WMoO6 (P3m1)

This crystal was built from WMoO6 (R3m) by rearranging the Mo and W atoms into a pattern of space group P3m1.

How was it computed?
VASP relaxed the cell in HSE06, with PBE PAW potentials (O, Mo_sv, W_sv), a 520 eV cutoff, Gaussian smearing of 0.02 eV, 25% exact exchange screened at 0.2 1/Å, and energies, forces and stresses corrected to twice the k-points along each axis by r2SCAN's change. A copy was also relaxed with r2SCAN (VASP).

Computing times, on virtual CPUs of a shared Intel Xeon server
Method | k-points | One run
HSE06 (VASP) | 3×3×1 | 11 min on 16 CPUs
r2SCAN (VASP) | 5×5×2 | 3.6 min on 4 CPUs
v2-sregTM (VASP) | 5×5×2 | 2.2 min on 4 CPUs
DD-RSH-CAM (VASP) | 3×3×1 | 5.6 min on 16 CPUs
One run is the wall time to compute the 24-atom cell from scratch, at fixed geometry with those k-points, plus any analysis of its bands, orbitals and charges, which differs between methods. One run of DD-RSH-CAM (VASP) leaves out the run for its permittivity. Semilocal runs correct the energies, forces and stresses of HSE06 (VASP) for a coarse k-mesh, and a single run's time leaves them out.

Spin-orbit coupling is left out of the properties listed below, though the crystal holds W. The HSE06 k-mesh is coarse, which can put its gap about 0.1 eV off.

Where are the atoms?
data_WMoO6
_symmetry_space_group_name_H-M 'P3m1'
_symmetry_Int_Tables_number 156
_cell_length_a 5.389
_cell_length_b 5.389
_cell_length_c 13.346
_cell_angle_alpha 90
_cell_angle_beta 90
_cell_angle_gamma 120
loop_
_atom_site_label
_atom_site_fract_x
_atom_site_fract_y
_atom_site_fract_z
O1 0.1672 0.3344 0.4001
O2 0.0021 0.5011 0.7327
O3 0.3356 0.1678 0.0658
O4 0.3325 0.1663 0.5654
O5 0.1671 0.3341 0.8988
O6 0.0021 0.501 0.2338
Mo1 0 0 0.5043
Mo2 0.3333 0.6667 0.8377
W1 0.6667 0.3333 0.1714
W2 0 0 0.0036
Mo3 0.3333 0.6667 0.3388
W3 0.6667 0.3333 0.6703

What does the calculation predict?
Property | HSE06 | r2SCAN
Band gap (eV) | 3.24 | 2.12
Formation energy (eV/atom) | −2.009 | −2.193
Volume per atom (Å³) | 13.99 | 14.12
Harmonic-mean electron mass (m_e) | n/a | 0.930

In HSE06 the gap is nearly direct in this ordered cell; the valence edge is mainly O p. mBJ in the program VASP has no result, as it failed a test of convergence.

What is known of its stability?
At 0 K, the machine-learned potential PET-OMAD-S finds it unstable, with imaginary vibration at the zone centre (down to 42i cm⁻¹).